Relaxed structures: Sb2SeTe2

The amount of P in strained Sb2SeTe2 was varied, by putting it in place of one Te atom in cells of 35, 20 and 10 atoms. In each cell the atoms and the lattice normal to the strained plane relaxed.

Sb2SeTe2 (R-3m), under +2% of biaxial strain in the (0001) plane, relaxed in PBE+D3(BJ) (VASP):
{"group": "R-3m", "cell": {"a": 4.272, "c": 28.662}, "sites": [["Sb", "6c", 0, 0, 0.1064], ["Se", "3b", 0, 0, 0.5], ["Te", "6c", 0, 0, 0.2868]]}

P substituting for Te in Sb2SeTe2 (R-3m), under +2% of biaxial strain in the (0001) plane, 7.14% P, relaxed in PBE+D3(BJ) (VASP):
{"group": "R3", "cell": {"a": 11.302, "c": 28.312}, "sites": [["P", "3a", 0, 0, 0.2899], ["Sb", "3a", 0, 0, 0.4667], ["Sb", "3a", 0, 0, 0.6775], ["Sb", "9b", 0.0436, 0.217, 0.3401], ["Sb", "9b", 0.047, 0.2388, 0.1322], ["Sb", "9b", 0.1413, 0.7097, 0.465], ["Sb", "9b", 0.1446, 0.7178, 0.6773], ["Se", "3a", 0, 0, 0.0713], ["Se", "9b", 0.0472, 0.2353, 0.7387], ["Se", "9b", 0.141, 0.715, 0.0718], ["Te", "3a", 0, 0, 0.8601], ["Te", "9b", 0.0478, 0.2384, 0.5261], ["Te", "9b", 0.0523, 0.2422, 0.9502], ["Te", "9b", 0.1405, 0.7152, 0.2834], ["Te", "9b", 0.1458, 0.7129, 0.8599]]}

P substituting for Te in Sb2SeTe2 (R-3m), under +2% of biaxial strain in the (0001) plane, 12.5% P, relaxed in PBE+D3(BJ) (VASP):
{"group": "R3m", "cell": {"a": 8.544, "c": 27.978}, "sites": [["P", "3a", 0, 0, 0.2818], ["Sb", "3a", 0, 0, 0.1015], ["Sb", "3a", 0, 0, 0.8951], ["Sb", "9b", 0.0079, 0.5039, 0.1071], ["Sb", "9b", 0.0267, 0.5134, 0.8979], ["Se", "3a", 0, 0, 0.4996], ["Se", "9b", 0.1687, 0.3375, 0.8326], ["Te", "3a", 0, 0, 0.7132], ["Te", "9b", 0.168, 0.3359, 0.6224], ["Te", "9b", 0.171, 0.342, 0.0429]]}

P substituting for Te in Sb2SeTe2 (R-3m), under +2% of biaxial strain in the (0001) plane, 25% P, relaxed in PBE+D3(BJ) (VASP):
10
Lattice="2.136 3.6996 0 4.2719 0 0 2.136 -1.2332 -17.8552" pbc="T T T"
Te 6.408 1.233 -17.047
Sb 4.272 2.466 -15.334
Se 4.272 0 -13.571
Sb 6.408 1.233 -11.857
Te 4.272 2.466 -10.13
Te 4.272 0 -7.631
Sb 2.136 1.233 -5.885
Se 4.272 2.466 -4.265
Sb 4.272 0 -2.391
P 2.136 1.233 -1.166
